Relaxed structures: VCr4Al

One point defect at a time was put into VCr4Al: V vacancy; V-on-Cr antisite. The perfect cell has 24 atoms. Its lattice was held, and the atoms relaxed.

VCr4Al (F-43m), relaxed in LDA (our DFT code):
{"group": "F-43m", "cell": {"a": 6.58}, "sites": [["Al", "4d", 0.25, 0.25, 0.75], ["Cr", "16e", 0.1244, 0.1244, 0.3756], ["V", "4a", 0, 0, 0]]}

VCr4Al (F-43m), relaxed in r2SCAN+rVV10 (our DFT code):
{"group": "F-43m", "cell": {"a": 6.661}, "sites": [["Al", "4d", 0.25, 0.25, 0.75], ["Cr", "16e", 0.1242, 0.1242, 0.3758], ["V", "4a", 0, 0, 0]]}

VCr4Al (F-43m), relaxed in MS0 (VASP):
{"group": "F-43m", "cell": {"a": 6.641}, "sites": [["Al", "4d", 0.25, 0.25, 0.75], ["Cr", "16e", 0.1246, 0.1246, 0.3754], ["V", "4a", 0, 0, 0]]}

A neutral V vacancy in VCr4Al (F-43m), 24-atom cell, relaxed in r2SCAN (our DFT code):
{"group": "P-43m", "cell": {"a": 6.675}, "sites": [["Al", "4e", 0.2509, 0.2509, 0.7491], ["Cr", "4e", 0.3752, 0.3752, 0.3752], ["Cr", "12i", 0.1256, 0.1256, 0.3753], ["V", "3c", 0, 0.5, 0.5]]}

A neutral V vacancy in VCr4Al (F-43m), 24-atom cell, relaxed in PBEsol (VASP):
{"group": "P-43m", "cell": {"a": 6.642}, "sites": [["Al", "4e", 0.2502, 0.2502, 0.7498], ["Cr", "4e", 0.3751, 0.3751, 0.3751], ["Cr", "12i", 0.1256, 0.1256, 0.3757], ["V", "3c", 0, 0.5, 0.5]]}

A neutral V vacancy in VCr4Al (F-43m), 24-atom cell, relaxed in LDA (our DFT code):
{"group": "P-43m", "cell": {"a": 6.58}, "sites": [["Al", "4e", 0.25, 0.25, 0.75], ["Cr", "4e", 0.375, 0.375, 0.375], ["Cr", "12i", 0.1256, 0.1256, 0.3756], ["V", "3c", 0, 0.5, 0.5]]}

A neutral V vacancy in VCr4Al (F-43m), 24-atom cell, relaxed in r2SCAN+rVV10 (our DFT code):
{"group": "P-43m", "cell": {"a": 6.661}, "sites": [["Al", "4e", 0.2508, 0.2508, 0.7492], ["Cr", "4e", 0.3751, 0.3751, 0.3751], ["Cr", "12i", 0.1255, 0.1255, 0.3752], ["V", "3c", 0, 0.5, 0.5]]}

A neutral V vacancy in VCr4Al (F-43m), 24-atom cell, relaxed in MS0 (VASP):
{"group": "P-43m", "cell": {"a": 6.641}, "sites": [["Al", "4e", 0.2495, 0.2495, 0.7505], ["Cr", "4e", 0.3749, 0.3749, 0.3749], ["Cr", "12i", 0.126, 0.126, 0.3751], ["V", "3c", 0, 0.5, 0.5]]}

A neutral V-on-Cr antisite in VCr4Al (F-43m), 24-atom cell, relaxed in r2SCAN (our DFT code):
{"group": "R3m", "cell": {"a": 9.441, "c": 11.562}, "sites": [["Al", "3a", 0, 0, 0.249], ["Al", "9b", 0.1668, 0.3336, 0.5833], ["Cr", "9b", 0, 0.5, 0.6241], ["Cr", "9b", 0.0841, 0.1682, 0.7937], ["Cr", "9b", 0.1661, 0.083, 0.4568], ["Cr", "18c", 0.084, 0.4161, 0.792], ["V", "3a", 0, 0, 0.0008], ["V", "3a", 0, 0, 0.6242], ["V", "9b", 0.0014, 0.5007, 0.0001]]}

A neutral V-on-Cr antisite in VCr4Al (F-43m), 24-atom cell, relaxed in PBEsol (VASP):
{"group": "R3m", "cell": {"a": 9.393, "c": 11.505}, "sites": [["Al", "3a", 0, 0, 0.249], ["Al", "9b", 0.1668, 0.3337, 0.5833], ["Cr", "9b", 0, 0.5, 0.6243], ["Cr", "9b", 0.084, 0.168, 0.7936], ["Cr", "9b", 0.1662, 0.0831, 0.4568], ["Cr", "18c", 0.0839, 0.4163, 0.7919], ["V", "3a", 0, 0, 0.0007], ["V", "3a", 0, 0, 0.6245], ["V", "9b", 0.0015, 0.5007, 0.0001]]}

A neutral V-on-Cr antisite in VCr4Al (F-43m), 24-atom cell, relaxed in LDA (our DFT code):
{"group": "R3m", "cell": {"a": 9.306, "c": 11.398}, "sites": [["Al", "3a", 0, 0, 0.2491], ["Al", "9b", 0.1669, 0.3338, 0.5833], ["Cr", "9b", 0, 0.5, 0.6243], ["Cr", "9b", 0.0839, 0.1679, 0.7934], ["Cr", "9b", 0.1662, 0.0831, 0.457], ["Cr", "18c", 0.0838, 0.4163, 0.7919], ["V", "3a", 0, 0, 0.0007], ["V", "3a", 0, 0, 0.6245], ["V", "9b", 0.0015, 0.5008, 0.0001]]}

A neutral V-on-Cr antisite in VCr4Al (F-43m), 24-atom cell, relaxed in r2SCAN+rVV10 (our DFT code):
{"group": "R3m", "cell": {"a": 9.42, "c": 11.538}, "sites": [["Al", "3a", 0, 0, 0.249], ["Al", "9b", 0.1668, 0.3336, 0.5833], ["Cr", "9b", 0, 0.5, 0.6241], ["Cr", "9b", 0.0841, 0.1682, 0.7937], ["Cr", "9b", 0.1661, 0.083, 0.4568], ["Cr", "18c", 0.0839, 0.4162, 0.792], ["V", "3a", 0, 0, 0.0008], ["V", "3a", 0, 0, 0.6242], ["V", "9b", 0.0014, 0.5007, 0.0001]]}

A neutral V-on-Cr antisite in VCr4Al (F-43m), 24-atom cell, relaxed in MS0 (VASP):
{"group": "R3m", "cell": {"a": 9.392, "c": 11.502}, "sites": [["Al", "3a", 0, 0, 0.2487], ["Al", "9b", 0.1667, 0.3335, 0.5835], ["Cr", "9b", 0.0002, 0.5001, 0.6245], ["Cr", "9b", 0.0839, 0.1678, 0.794], ["Cr", "9b", 0.1674, 0.0837, 0.4558], ["Cr", "18c", 0.0837, 0.4162, 0.7919], ["V", "3a", 0, 0, 0.0016], ["V", "3a", 0, 0, 0.6236], ["V", "9b", 0.0023, 0.5012, 0.0004]]}
